Relaxed structures: WO3

One point defect at a time was put into WO3: O vacancy (site 1 of 6); O vacancy (site 2 of 6). The perfect cell has 32 atoms. Its lattice was held, and the atoms relaxed.

WO3 (P21/c), relaxed in PBE (VASP):
{"group": "P2_1/c", "cell": {"a": 7.739, "b": 7.552, "c": 7.858, "beta": 90.0}, "sites": [["O", "4e", 0.0044, 0.5002, 0.2508], ["O", "4e", 0.0109, 0.2491, 0.4958], ["O", "4e", 0.2417, 0.7456, 0.7469], ["O", "4e", 0.2583, 0.2456, 0.247], ["O", "4e", 0.4891, 0.7479, 0.9958], ["O", "4e", 0.4959, 0.5002, 0.2522], ["W", "4e", 0.0265, 0.2495, 0.7225], ["W", "4e", 0.4735, 0.7479, 0.7225]]}

A neutral O vacancy (site 1 of 6) in WO3 (P21/c), 32-atom cell, spin-polarized, relaxed in PBE (VASP):
31
Lattice="0 -7.5517 0 -7.7393 0 -0.0123 0.0126 0 -7.8584" pbc="T T T"
O -7.666 -1.96 -7.869
O -3.787 -1.888 -7.799
O 0 -7.518 -6.055
W -4.02 -5.655 -6.096
W -7.574 -1.883 -6.057
O -5.897 -5.658 -6.012
O -1.942 -5.654 -6.009
O -3.862 -7.54 -5.89
O -3.866 -3.773 -5.877
O 0.004 -3.806 -5.897
O -5.765 -1.878 -5.864
W -0.128 -5.667 -5.752
O -1.864 -1.882 -5.826
W -3.693 -1.879 -5.668
O -3.967 -5.663 -3.973
O -0.016 -5.794 -3.934
O -3.803 -1.874 -3.874
O -7.665 -1.824 -3.894
W -4.009 -5.657 -2.142
W -0.12 -5.676 -2.12
W -7.576 -1.881 -2.072
O -5.883 -5.654 -2.012
O -1.959 -5.671 -2.009
O -3.857 -3.771 -1.956
O -3.872 -7.545 -1.942
O -0.005 -3.817 -1.935
O -5.761 -1.891 -1.926
O -1.872 -1.876 -1.909
O -7.728 -7.513 -1.796
W -3.699 -1.881 -1.736
O -3.957 -5.651 -0.052

A neutral O vacancy (site 2 of 6) in WO3 (P21/c), 32-atom cell, spin-polarized, relaxed in PBE (VASP):
31
Lattice="0 -7.5517 0 -7.7393 0 -0.0123 0.0126 0 -7.8584" pbc="T T T"
O -3.877 -5.572 -7.86
O -0.093 -5.664 -7.822
W -7.561 -1.894 -6.137
W -3.997 -5.661 -6.041
O -5.734 -1.892 -5.974
O -3.868 -7.521 -5.873
O 0.007 -3.786 -5.906
O -1.895 -1.895 -5.936
O 0.004 0 -5.915
O -5.813 -5.67 -5.791
O -2.028 -5.668 -5.786
O -3.871 -3.809 -5.761
W -0.151 -5.67 -5.699
W -3.703 -1.891 -5.749
O -7.662 -1.888 -4.007
O -0.081 -5.673 -3.884
O -3.801 -1.838 -3.937
W -7.565 -1.893 -2.21
O -3.856 -3.814 -2.13
O -3.877 -7.513 -2.024
O -0.004 -3.781 -1.991
O -5.742 -1.901 -2.033
O -1.889 -1.882 -2.014
O -7.725 -0.002 -1.994
O -5.829 -5.655 -1.935
O -2.015 -5.675 -1.932
W -3.704 -1.893 -1.875
W -3.992 -5.656 -1.816
W -0.142 -5.669 -1.795
O -7.678 -1.897 -0.073
O -3.802 -1.934 -0.052
